Crystal record: Mo3Se3S2Te (P1)

This crystal was modelled from Hf3Se5Te (R3; itself made from HfSe2 by substitution) by replacing 40% of the Se by S in an ordered pattern, then replacing Hf by Mo.

Our DFT code relaxed the cell in r2SCAN+rVV10, with our DFT code's soft PAW datasets, plane waves to 500 eV, Gaussian smearing of 0.1 eV. That geometry also served for the hybrid HSE06 (our DFT code). A copy was also relaxed with rVV10 (our DFT code).

Computing times, on virtual CPUs of a shared AMD EPYC server
Method | k-points | One run
r2SCAN+rVV10 (our DFT code) | 6×6×6 | 2.3 min on 2 CPUs
rVV10 (our DFT code) | 6×6×6 | 3 min on 1 CPU
r2SCAN (our DFT code) | 6×6×6 | 2.6 min on 1 CPU
MVS (VASP) | 6×6×6 | not given
HSE06 (our DFT code) | 3×3×3 | 1.9 min on 1 CPU
One run is the wall time to compute the 9-atom cell from scratch, at fixed geometry with those k-points, plus any analysis of its bands, orbitals and charges, which differs between methods.

Spin-orbit coupling is left out of the properties listed below, though the crystal holds Te. The formation energy's elemental references include the S8 molecule.

Property | r2SCAN+rVV10 | HSE06 | rVV10
Band gap (eV) | 0.44 | 0.80 | 0.35
Formation energy (eV/atom) | −0.626 | n/a | −0.512
Volume per atom (Å³) | 21.18 | n/a | 21.83
Bulk modulus (GPa) | n/a | n/a | 36
Harmonic-mean hole mass (m_e) | 0.52 | n/a | 0.59
Shear modulus (GPa) | n/a | n/a | 19

In r2SCAN+rVV10 the gap is indirect; the valence edge is mainly Mo d and Se p; the conduction edge is mainly Mo d.

At 0 K, r2SCAN+rVV10 finds no imaginary vibration at the zone centre.

The crystal is triclinic (P1). Its primitive cell in POSCAR format:
Mo3Se3S2Te
1.0
2.948 1.668 6.1689
-3.013 1.6843 6.2134
-0.0178 -3.4832 6.2162
S Se Te Mo
2 3 1 3
Direct
0.7383 0.4257 0.066
0.9104 0.9079 0.9158
0.4421 0.0819 0.7411
0.5882 0.5943 0.5962
0.0819 0.744 0.4362
0.2308 0.2419 0.2416
0.7216 0.0175 0.2646
0.2684 0.7231 0.0164
0.0181 0.2636 0.7221